Computed properties of Ti2NbGe3 (P-6m2)

This crystal was derived from Ti2NbAl3 (P-6m2; itself made from Ti by substitution) by replacing Al by Ge.

Method
PBEsol: plane-wave DFT (our DFT code), gave the structure
MACE-MPA-0: machine-learned potential, relaxed for itself

Computing times, on virtual CPUs of a shared Intel Xeon server
Method | k-points | One run
PBEsol (our DFT code) | 14×14×3 | 69 s on 1 CPU
r2SCAN (our DFT code) | 14×14×3 | 98 s on 1 CPU
MS0 (VASP) | 14×14×3 | not given
HSE06 (our DFT code) | 11×11×3 | 71 s on 4 CPUs
MACE-MPA-0 | n/a | under 1 s on 1 CPU
One run is the wall time to compute the 6-atom cell from scratch, at fixed geometry with those k-points, plus any analysis of its bands, orbitals and charges, which differs between methods.

PBEsol: This metal's shear constants change too much with the k-mesh or smearing to give. The plasma energy is the unscreened one, from the bands' slopes on the Fermi surface, which was sampled on a fine grid of its own, and not on the k-mesh. It is not the plasmon's energy, which is shifted by transitions between bands. Among metals that have been measured, Drude fits to optical data mostly come within 10% of such values for simple and noble metals. They are up to about 40% lower for transition metals and their compounds, and lower still for strongly correlated ones. The mean over directions is a root mean square, and can be far from the value in any one direction: here the values in the basal plane and along c differ by a factor of up to 1.9. The resistivity is only the part that phonons cause in a perfect, ordered crystal, by the Boltzmann equation with harmonic phonons and no thermal expansion. In tests, half of 74 compounds measured 1.1 to 2 times r2SCAN's value, or 1.2 to 2.1 times PBEsol's, in part from their defects. A quarter measured more, carbides often several times as much, and a few about a third less than was computed. The mean over directions is the inverse of the mean conductivity, and is near a polycrystal's value.

Properties
Method | Formation energy (eV/atom) | Volume per atom (Å³) | Resistivity from phonons at 300 K (mean over directions), in μΩ cm | Drude plasma energy (mean over directions), in eV
PBEsol | −0.441 | 16.04 | 27.5 | 4.92
MACE-MPA-0 | −0.369 | 16.43 | n/a | n/a

It has no band gap in PBEsol, and the states at the Fermi level are mainly Ti d and Nb d. It has none in HSE06 either.

Stability
At 0 K, PBEsol finds no imaginary vibration in a supercell of 300 atoms, though r2SCAN in our DFT code finds an imaginary vibration in a supercell of 432 atoms, which may only come from too few k-points.

Structure
The crystal is hexagonal (P-6m2). Its primitive cell in POSCAR format:
Ti2NbGe3
1.0
2.9621 0 0
-1.481 2.5652 0
0 0 12.6634
Ge Ti Nb
3 2 1
Direct
0.3333 0.6667 0.1697
0.3333 0.6667 0.5
0.3333 0.6667 0.8303
0 0 0.3345
0 0 0.6655
0 0 0